Relaxed structures: TiW2CrN4

Biaxial strain was applied to TiW2CrN4 in the (0001) plane. Positive strain is tensile. The atoms and the rest of the lattice relaxed, so that the only stress is the imposed one.

TiW2CrN4 (P3m1), relaxed in r2SCAN (VASP):
{"group": "P3m1", "cell": {"a": 2.838, "c": 22.056}, "sites": [["Cr", "1a", 0, 0, 0.1911], ["Cr", "1a", 0, 0, 0.6906], ["N", "1c", "2/3", "1/3", 0.0067], ["N", "1c", "2/3", "1/3", 0.1299], ["N", "1c", "2/3", "1/3", 0.2459], ["N", "1c", "2/3", "1/3", 0.3753], ["N", "1c", "2/3", "1/3", 0.5021], ["N", "1c", "2/3", "1/3", 0.6305], ["N", "1c", "2/3", "1/3", 0.751], ["N", "1c", "2/3", "1/3", 0.8751], ["Ti", "1a", 0, 0, 0.3091], ["Ti", "1a", 0, 0, 0.9404], ["W", "1a", 0, 0, 0.0681], ["W", "1a", 0, 0, 0.4372], ["W", "1a", 0, 0, 0.5684], ["W", "1a", 0, 0, 0.8129]]}

TiW2CrN4 (P3m1), relaxed in PBEsol (VASP):
{"group": "P3m1", "cell": {"a": 2.82, "c": 21.922}, "sites": [["Cr", "1a", 0, 0, 0.1909], ["Cr", "1a", 0, 0, 0.6907], ["N", "1c", "2/3", "1/3", 0.0061], ["N", "1c", "2/3", "1/3", 0.1304], ["N", "1c", "2/3", "1/3", 0.2458], ["N", "1c", "2/3", "1/3", 0.3744], ["N", "1c", "2/3", "1/3", 0.5018], ["N", "1c", "2/3", "1/3", 0.6313], ["N", "1c", "2/3", "1/3", 0.7509], ["N", "1c", "2/3", "1/3", 0.8758], ["Ti", "1a", 0, 0, 0.3092], ["Ti", "1a", 0, 0, 0.9405], ["W", "1a", 0, 0, 0.0681], ["W", "1a", 0, 0, 0.4369], ["W", "1a", 0, 0, 0.5684], ["W", "1a", 0, 0, 0.8132]]}

TiW2CrN4 (P3m1), -1.2% biaxial strain in the (0001) plane, relaxed in r2SCAN (VASP):
{"group": "P3m1", "cell": {"a": 2.804, "c": 22.173}, "sites": [["Cr", "1a", 0, 0, 0.191], ["Cr", "1a", 0, 0, 0.6909], ["N", "1c", "2/3", "1/3", 0.0066], ["N", "1c", "2/3", "1/3", 0.1301], ["N", "1c", "2/3", "1/3", 0.2456], ["N", "1c", "2/3", "1/3", 0.3749], ["N", "1c", "2/3", "1/3", 0.5019], ["N", "1c", "2/3", "1/3", 0.6309], ["N", "1c", "2/3", "1/3", 0.7511], ["N", "1c", "2/3", "1/3", 0.8754], ["Ti", "1a", 0, 0, 0.3091], ["Ti", "1a", 0, 0, 0.9405], ["W", "1a", 0, 0, 0.0681], ["W", "1a", 0, 0, 0.437], ["W", "1a", 0, 0, 0.5684], ["W", "1a", 0, 0, 0.8131]]}

TiW2CrN4 (P3m1), -1.2% biaxial strain in the (0001) plane, relaxed in PBEsol (VASP):
{"group": "P3m1", "cell": {"a": 2.786, "c": 22.042}, "sites": [["Cr", "1a", 0, 0, 0.1908], ["Cr", "1a", 0, 0, 0.6909], ["N", "1c", "2/3", "1/3", 0.0061], ["N", "1c", "2/3", "1/3", 0.1306], ["N", "1c", "2/3", "1/3", 0.2454], ["N", "1c", "2/3", "1/3", 0.374], ["N", "1c", "2/3", "1/3", 0.5017], ["N", "1c", "2/3", "1/3", 0.6318], ["N", "1c", "2/3", "1/3", 0.7509], ["N", "1c", "2/3", "1/3", 0.876], ["Ti", "1a", 0, 0, 0.3092], ["Ti", "1a", 0, 0, 0.9406], ["W", "1a", 0, 0, 0.0681], ["W", "1a", 0, 0, 0.4368], ["W", "1a", 0, 0, 0.5684], ["W", "1a", 0, 0, 0.8133]]}

TiW2CrN4 (P3m1), -2.4% biaxial strain in the (0001) plane, relaxed in r2SCAN (VASP):
{"group": "P3m1", "cell": {"a": 2.77, "c": 22.299}, "sites": [["Cr", "1a", 0, 0, 0.1909], ["Cr", "1a", 0, 0, 0.691], ["N", "1c", "2/3", "1/3", 0.0066], ["N", "1c", "2/3", "1/3", 0.1302], ["N", "1c", "2/3", "1/3", 0.2452], ["N", "1c", "2/3", "1/3", 0.3744], ["N", "1c", "2/3", "1/3", 0.5016], ["N", "1c", "2/3", "1/3", 0.6313], ["N", "1c", "2/3", "1/3", 0.7512], ["N", "1c", "2/3", "1/3", 0.8757], ["Ti", "1a", 0, 0, 0.3091], ["Ti", "1a", 0, 0, 0.9405], ["W", "1a", 0, 0, 0.0681], ["W", "1a", 0, 0, 0.4368], ["W", "1a", 0, 0, 0.5683], ["W", "1a", 0, 0, 0.8134]]}

TiW2CrN4 (P3m1), -2.4% biaxial strain in the (0001) plane, relaxed in PBEsol (VASP):
{"group": "P3m1", "cell": {"a": 2.752, "c": 22.171}, "sites": [["Cr", "1a", 0, 0, 0.1907], ["Cr", "1a", 0, 0, 0.6911], ["N", "1c", "2/3", "1/3", 0.0059], ["N", "1c", "2/3", "1/3", 0.1308], ["N", "1c", "2/3", "1/3", 0.2451], ["N", "1c", "2/3", "1/3", 0.3736], ["N", "1c", "2/3", "1/3", 0.5016], ["N", "1c", "2/3", "1/3", 0.6322], ["N", "1c", "2/3", "1/3", 0.7508], ["N", "1c", "2/3", "1/3", 0.8763], ["Ti", "1a", 0, 0, 0.3092], ["Ti", "1a", 0, 0, 0.9406], ["W", "1a", 0, 0, 0.068], ["W", "1a", 0, 0, 0.4366], ["W", "1a", 0, 0, 0.5684], ["W", "1a", 0, 0, 0.8135]]}

TiW2CrN4 (P3m1), -3.6% biaxial strain in the (0001) plane, relaxed in r2SCAN (VASP):
{"group": "P3m1", "cell": {"a": 2.736, "c": 22.433}, "sites": [["Cr", "1a", 0, 0, 0.1908], ["Cr", "1a", 0, 0, 0.6912], ["N", "1c", "2/3", "1/3", 0.0065], ["N", "1c", "2/3", "1/3", 0.1304], ["N", "1c", "2/3", "1/3", 0.245], ["N", "1c", "2/3", "1/3", 0.374], ["N", "1c", "2/3", "1/3", 0.5014], ["N", "1c", "2/3", "1/3", 0.6317], ["N", "1c", "2/3", "1/3", 0.7513], ["N", "1c", "2/3", "1/3", 0.876], ["Ti", "1a", 0, 0, 0.3092], ["Ti", "1a", 0, 0, 0.9406], ["W", "1a", 0, 0, 0.068], ["W", "1a", 0, 0, 0.4366], ["W", "1a", 0, 0, 0.5683], ["W", "1a", 0, 0, 0.8136]]}

TiW2CrN4 (P3m1), -3.6% biaxial strain in the (0001) plane, relaxed in PBEsol (VASP):
{"group": "P3m1", "cell": {"a": 2.718, "c": 22.314}, "sites": [["Cr", "1a", 0, 0, 0.1906], ["Cr", "1a", 0, 0, 0.6913], ["N", "1c", "2/3", "1/3", 0.0058], ["N", "1c", "2/3", "1/3", 0.1309], ["N", "1c", "2/3", "1/3", 0.2448], ["N", "1c", "2/3", "1/3", 0.3732], ["N", "1c", "2/3", "1/3", 0.5014], ["N", "1c", "2/3", "1/3", 0.6325], ["N", "1c", "2/3", "1/3", 0.7508], ["N", "1c", "2/3", "1/3", 0.8765], ["Ti", "1a", 0, 0, 0.3092], ["Ti", "1a", 0, 0, 0.9407], ["W", "1a", 0, 0, 0.0679], ["W", "1a", 0, 0, 0.4365], ["W", "1a", 0, 0, 0.5684], ["W", "1a", 0, 0, 0.8137]]}

TiW2CrN4 (P3m1), -3.6% biaxial strain in the (0001) plane, other dimensions held, relaxed in r2SCAN (VASP):
{"group": "P3m1", "cell": {"a": 2.736, "c": 22.056}, "sites": [["Cr", "1a", 0, 0, 0.1908], ["Cr", "1a", 0, 0, 0.6911], ["N", "1c", "2/3", "1/3", 0.006], ["N", "1c", "2/3", "1/3", 0.1308], ["N", "1c", "2/3", "1/3", 0.2454], ["N", "1c", "2/3", "1/3", 0.3735], ["N", "1c", "2/3", "1/3", 0.5016], ["N", "1c", "2/3", "1/3", 0.632], ["N", "1c", "2/3", "1/3", 0.7509], ["N", "1c", "2/3", "1/3", 0.8763], ["Ti", "1a", 0, 0, 0.309], ["Ti", "1a", 0, 0, 0.9406], ["W", "1a", 0, 0, 0.068], ["W", "1a", 0, 0, 0.4365], ["W", "1a", 0, 0, 0.5683], ["W", "1a", 0, 0, 0.8136]]}

TiW2CrN4 (P3m1), -3.6% biaxial strain in the (0001) plane, other dimensions held, relaxed in PBEsol (VASP):
{"group": "P3m1", "cell": {"a": 2.718, "c": 21.922}, "sites": [["Cr", "1a", 0, 0, 0.1906], ["Cr", "1a", 0, 0, 0.6912], ["N", "1c", "2/3", "1/3", 0.0054], ["N", "1c", "2/3", "1/3", 0.1313], ["N", "1c", "2/3", "1/3", 0.2452], ["N", "1c", "2/3", "1/3", 0.3728], ["N", "1c", "2/3", "1/3", 0.5015], ["N", "1c", "2/3", "1/3", 0.6328], ["N", "1c", "2/3", "1/3", 0.7505], ["N", "1c", "2/3", "1/3", 0.8769], ["Ti", "1a", 0, 0, 0.309], ["Ti", "1a", 0, 0, 0.9407], ["W", "1a", 0, 0, 0.068], ["W", "1a", 0, 0, 0.4363], ["W", "1a", 0, 0, 0.5685], ["W", "1a", 0, 0, 0.8137]]}
